Relaxed structures: MoVS2Se2

One point defect at a time was put into MoVS2Se2: V vacancy; V-on-Mo antisite; Se-on-Mo antisite. The perfect cell has 24 atoms. Its lattice was held, and the atoms relaxed.

A neutral V vacancy in MoVS2Se2 (P-6m2), 24-atom cell, spin-polarized, relaxed in r2SCAN+D3(BJ) (VASP) (doubtful: the cell, or its vacuum, may be too small for this result):
23
Lattice="6.4853 0 0 -3.2427 5.6165 0 0 0 12.4754" pbc="T T T"
Mo 1.623 0.929 0.018
Mo 4.869 0.929 0.015
Mo 0.004 3.735 0.015
Mo 3.251 3.734 0.021
Se 0.002 1.866 1.698
Se 3.25 1.863 1.69
Se -1.614 4.67 1.69
Se 1.625 4.673 1.698
S 1.866 0.789 4.516
S 3.263 3.727 4.691
S 4.959 0.934 5.001
S 0.045 3.654 5.001
V 3.139 1.793 6.106
V -1.61 4.801 6.106
V 1.666 4.649 6.166
S 1.4 1.058 7.456
S 3.342 3.681 7.579
S 4.383 0.523 7.863
S 0.113 4.359 7.863
Se 0.002 1.865 10.806
Se 3.242 1.866 10.814
Se -1.621 4.676 10.814
Se 1.637 4.665 10.829

A neutral V vacancy in MoVS2Se2 (P-6m2), 24-atom cell, spin-polarized, relaxed in rev-vdW-DF2 (VASP) (doubtful: the cell, or its vacuum, may be too small for this result):
23
Lattice="6.4776 0 0 -3.2388 5.6097 0 0 0 12.3359" pbc="T T T"
Mo 1.622 0.928 0.017
Mo 4.865 0.927 0.012
Mo 0.006 3.729 0.012
Mo 3.251 3.727 0.021
Se 0.003 1.862 1.717
Se 3.248 1.857 1.712
Se -1.609 4.665 1.712
Se 1.626 4.665 1.717
S 1.82 0.813 4.467
S 3.266 3.718 4.629
S 4.947 0.948 4.892
S 0.029 3.648 4.892
V 3.146 1.777 6.056
V 1.638 4.658 6.074
V -1.59 4.793 6.056
S 1.417 1.046 7.422
S 3.331 3.681 7.511
S 4.397 0.538 7.794
S 0.108 4.329 7.794
Se 0.004 1.862 10.644
Se 3.238 1.863 10.653
Se -1.618 4.67 10.653
Se 1.642 4.656 10.673

A neutral V-on-Mo antisite in MoVS2Se2 (P-6m2), 24-atom cell, spin-polarized, relaxed in r2SCAN+D3(BJ) (VASP):
{"group": "P-6m2", "cell": {"a": 6.485, "c": 12.475}, "sites": [["Mo", "3j", 0.0033, 0.5016, 0], ["S", "2g", 0, 0, 0.383], ["S", "6n", 0.5001, 0.0002, 0.3829], ["Se", "2h", "1/3", "2/3", 0.136], ["Se", "6n", 0.3272, 0.1636, 0.1316], ["V", "1a", 0, 0, 0], ["V", "1d", "1/3", "2/3", 0.5], ["V", "3k", 0.3334, 0.1667, 0.5]]}

A neutral V-on-Mo antisite in MoVS2Se2 (P-6m2), 24-atom cell, spin-polarized, relaxed in rev-vdW-DF2 (VASP):
{"group": "P-6m2", "cell": {"a": 6.478, "c": 12.336}, "sites": [["Mo", "3j", 0.0032, 0.5016, 0], ["S", "2g", 0, 0, 0.3817], ["S", "6n", 0.5001, 0.0002, 0.3816], ["Se", "2h", "1/3", "2/3", 0.1393], ["Se", "6n", 0.327, 0.1635, 0.135], ["V", "1a", 0, 0, 0], ["V", "1d", "1/3", "2/3", 0.5], ["V", "3k", 0.3333, 0.1667, 0.5]]}

A neutral Se-on-Mo antisite in MoVS2Se2 (P-6m2), 24-atom cell, spin-polarized, relaxed in r2SCAN+D3(BJ) (VASP):
{"group": "Amm2", "cell": {"a": 12.475, "b": 6.485, "c": 11.233}, "sites": [["Mo", "2a", 0, 0, 0.8305], ["Mo", "4d", 0, 0.2444, 0.076], ["S", "4c", 0.3833, 0, 0.3301], ["S", "4c", 0.3834, 0, 0.8297], ["S", "8f", 0.3831, 0.2497, 0.5802], ["Se", "2a", 0, 0, 0.3907], ["Se", "4c", 0.133, 0, 0.662], ["Se", "4c", 0.1343, 0, 0.1588], ["Se", "8f", 0.1447, 0.231, 0.9146], ["V", "2b", 0.5, 0, 0.1634], ["V", "2b", 0.5, 0, 0.6631], ["V", "4e", 0.5, 0.2499, 0.4136]]}

A neutral Se-on-Mo antisite in MoVS2Se2 (P-6m2), 24-atom cell, spin-polarized, relaxed in rev-vdW-DF2 (VASP):
{"group": "Amm2", "cell": {"a": 12.336, "b": 6.478, "c": 11.219}, "sites": [["Mo", "2b", 0.5, 0, 0.3275], ["Mo", "4e", 0.5, 0.2393, 0.5795], ["S", "4c", 0.1174, 0, 0.3322], ["S", "4c", 0.1181, 0, 0.8325], ["S", "8f", 0.1181, 0.25, 0.0826], ["Se", "2b", 0.5, 0, 0.8976], ["Se", "4c", 0.3626, 0, 0.6655], ["Se", "4c", 0.363, 0, 0.1628], ["Se", "8f", 0.352, 0.2267, 0.417], ["V", "2a", 0, 0, 0.1652], ["V", "2a", 0, 0, 0.6662], ["V", "4d", 0, 0.2487, 0.9161]]}
